Magnetic moments of ErFe2Au2Al8 (Cmcm)

The starting structure is that of CeRu2Al10 (Cmcm), with Ce replaced by Er, Ru replaced by Fe, and the Al on one of its sites replaced by Au.

Method
VASP relaxed the atoms and the lattice in PBE, with PBE PAW potentials (Al, Fe_pv, Er_3, Au), a 520 eV cutoff, Gaussian smearing of 0.1 eV and 4×4×3 k-points along the computed cell's own vectors. The spins are collinear and spin–orbit coupling is left out, so no moment has an orbital part. An atom's moment is the part within a sphere round it, so the atoms' moments needn't add up to the cell's. In a test, such moments on V to Ni lay typically 0.2 to 0.4 μB from measured ordered moments. In a test, a search of spin orders like the one below ended with antiparallel spins for three in four known antiferromagnets, and with parallel ones for seven in eight ferromagnets.

Computing times, on virtual CPUs of a shared Intel Xeon server
Method | k-points | Work | Runs | Total CPU time
PBE (VASP) | 4×4×3 | 1 cell of 26 atoms, relaxed | 6 | 3.9 h
A total includes any relaxation, mostly from another method's geometry, and further runs for band edges, spin states, other properties or references, whose cells and meshes can differ.

The 4f electrons of Er are frozen in the core, as in Er³⁺, so no computed moment includes theirs. By Hund's rules the free ion has 9 μB, from spin and orbit together, and a crystal's field can lower that. The PBE formation energy is against the pure elements, each relaxed by the same method, and has no fitted corrections. In a test on known compounds, such values lay typically 0.05 eV per atom from measured enthalpies, and over 0.18 in one case of ten. It doesn't show whether the crystal is stable against other compounds.

Results
Net spin moment of the 26-atom cell, without the 4f electrons of Er: PBE gives 0.00 μB
Formation energy: PBE gives −0.353 eV/atom
Volume: PBE gives 16.11 Å³ per atom

In PBE the state given has antiparallel spins that cancel, and no gap or one of under 0.1 eV. Its spins started with sizes of 3 μB on Fe. The crystal was first relaxed from a start with parallel spins, and two other patterns of signs were then tried at that geometry. The lower lay 6 meV per atom of Fe below the first state, so it was relaxed in its turn and is the one given. The first had parallel spins, with a net moment of 3.78 μB for this cell. So small a difference leaves the true order open. The relaxation kept the symmetry of the atoms and their starting spins. Any distortions of under 0.02 Å were then averaged out.

Structure
The crystal is orthorhombic (Cmcm). Its 26-atom cell in fractional coordinates:
a, b, c = 6.841, 6.841, 9.027 Å; α, β, γ = 90°, 90°, 97.58°
Al 0.5935 0.8717 0.25
Al 0.7771 0.525 0.25
Al 0.4065 0.1283 0.75
Al 0.6335 0.3665 0.9682
Al 0.7687 0.7687 0
Al 0.8717 0.5935 0.75
Al 0.2229 0.475 0.75
Al 0.7687 0.7687 0.5
Al 0.475 0.2229 0.25
Al 0.6335 0.3665 0.5318
Al 0.2313 0.2313 0.5
Al 0.3665 0.6335 0.4682
Al 0.1283 0.4065 0.25
Al 0.525 0.7771 0.75
Al 0.3665 0.6335 0.0318
Al 0.2313 0.2313 0
Fe 0.5 0 0
Fe 0.5 0 0.5
Fe 0 0.5 0
Fe 0 0.5 0.5
Er 0.8697 0.1303 0.75
Er 0.1303 0.8697 0.25
Au 0.1344 0.8656 0.9088
Au 0.8656 0.1344 0.4088
Au 0.8656 0.1344 0.0912
Au 0.1344 0.8656 0.5912

Spin moments in μB, without the 4f electrons of Er, in the same order of atoms:
PBE: 0.00 0.00 0.00 −0.01 −0.01 0.00 0.00 0.01 0.00 0.01 0.01 0.01 0.00 0.00 −0.01 −0.01 1.20 −1.20 1.20 −1.20 0.00 0.00 0.01 −0.01 0.01 −0.01